Crystal record: V4CN (P-3m1)

This crystal was modelled from Ta4CN (P-3m1; itself made from Ta2N by substitution) by replacing Ta by V.

The geometry is from r2SCAN (500 eV cutoff) under symmetry constraints. Values from the hybrid HSE06 follow a separate relaxation.

Computing times, on virtual CPUs of a shared AMD EPYC server
Method | k-points | One run
r2SCAN | 13×13×4 | 23 s on 1 CPU
r2SCAN+SOC | 13×13×4 | 62 s on 1 CPU
HSE06 | 11×11×3 | 43 s on 2 CPUs
PBEsol+DMFT (w2dynamics) | 20×20×6 | not given
One run is the wall time to compute the 6-atom cell from scratch, at fixed geometry with those k-points, plus any analysis of its bands, orbitals and charges, which differs between methods. DMFT's k-points and times are for primitive cells, which can have fewer atoms, and one run covers its bands and all the iterations of its loop.

The formation energy's elemental references include diamond-cubic C. The plasma energy is the unscreened one, from the bands' slopes on the Fermi surface, which was sampled on a fine grid of its own, and not on the k-mesh. It is not the plasmon's energy, which is shifted by transitions between bands. Among metals that have been measured, Drude fits to optical data mostly come within 10% of such values for simple and noble metals. They are up to about 40% lower for transition metals and their compounds, and lower still for strongly correlated ones. The mean over directions is a root mean square. The resistivity is only the part that phonons cause in a perfect, ordered crystal, by the Boltzmann equation with harmonic phonons and no thermal expansion. In tests, half of 74 compounds measured 1.1 to 2 times r2SCAN's value, or 1.2 to 2.1 times PBEsol's, in part from their defects. A quarter measured more, carbides often several times as much, and a few about a third less than was computed. The mean over directions is the inverse of the mean conductivity, and is near a polycrystal's value. HSE06 tends to make a metal's bands too wide and its moments too large, so a GGA is often nearer to measurement.

The crystal is trigonal (P-3m1). Its primitive cell in extended XYZ format, in Å:
6
Lattice="2.8697 0 0 -1.4349 2.4852 0 0 0 8.9007" pbc="T T T"
C 0 0 0
N 0 0 4.45
V 1.435 0.828 3.339
V 0 1.657 1.142
V 1.435 0.828 7.759
V 0 1.657 5.562

At 0 K, r2SCAN finds no imaginary vibration in a supercell of 300 atoms.

Formation energy (eV/atom): r2SCAN gives −0.824, HSE06 gives −0.831
Volume per atom (Å³): r2SCAN gives 10.58, HSE06 gives 10.32
Resistivity from phonons at 300 K (mean over directions), in μΩ cm: r2SCAN gives 20.7
Drude plasma energy (mean over directions), in eV: r2SCAN gives 4.21

It has no band gap in r2SCAN, and the states at the Fermi level are mainly V d. It has none in HSE06 either. Dynamical mean-field theory (PBEsol+DMFT in w2dynamics; U = 5.8 eV and J = 0.64 eV on V d; a static U of 6 eV on N p) describes the paramagnet at 600 K. Such results depend on U and J, and some true Mott insulators stay metals. The paramagnet is a Fermi liquid. It has a mass enhancement of 1.3 and no large unscreened d moment.